Relaxed structures: Hf2V2GeSi

One point defect at a time was put into Hf2V2GeSi: Ge-on-Si antisite; Si-on-Ge antisite; Hf vacancy (13-fold site). The perfect cell has 24 atoms. Its lattice was held, and the atoms relaxed.

A neutral Ge-on-Si antisite in Hf2V2GeSi (P4mm), 24-atom cell, relaxed in PBEsol:
{"group": "I4mm", "cell": {"a": 7.28, "c": 14.313}, "sites": [["Ge", "2a", 0, 0, 0.3748], ["Ge", "8c", 0.25, 0.25, 0.6246], ["Hf", "2a", 0, 0, 0.1806], ["Hf", "2a", 0, 0, 0.6823], ["Hf", "4b", 0, 0.5, 0.1826], ["Hf", "8c", 0.2483, 0.2483, 0.8206], ["Si", "2a", 0, 0, 0.8764], ["Si", "4b", 0, 0.5, 0.3758], ["V", "8d", 0, 0.2501, 0.9982], ["V", "8d", 0, 0.252, 0.4989]]}

A neutral Si-on-Ge antisite in Hf2V2GeSi (P4mm), 24-atom cell, relaxed in PBEsol:
{"group": "I4mm", "cell": {"a": 7.28, "c": 14.313}, "sites": [["Ge", "2a", 0, 0, 0.875], ["Ge", "4b", 0, 0.5, 0.3743], ["Hf", "2a", 0, 0, 0.0709], ["Hf", "2a", 0, 0, 0.5694], ["Hf", "4b", 0, 0.5, 0.0713], ["Hf", "8c", 0.2483, 0.2483, 0.4319], ["Si", "2a", 0, 0, 0.3734], ["Si", "8c", 0.25, 0.25, 0.1261], ["V", "8d", 0, 0.248, 0.2489], ["V", "8d", 0, 0.2496, 0.7482]]}

A neutral Hf vacancy (13-fold site) in Hf2V2GeSi (P4mm), 24-atom cell, relaxed in PBEsol:
{"group": "I4mm", "cell": {"a": 7.28, "c": 14.313}, "sites": [["Ge", "2a", 0, 0, 0.3752], ["Ge", "2a", 0, 0, 0.876], ["Ge", "4b", 0, 0.5, 0.3765], ["Hf", "2a", 0, 0, 0.0745], ["Hf", "4b", 0, 0.5, 0.0722], ["Hf", "8c", 0.2497, 0.2497, 0.4311], ["Si", "8c", 0.242, 0.242, 0.624], ["V", "8d", 0, 0.2485, 0.2467], ["V", "8d", 0, 0.2505, 0.7497]]}
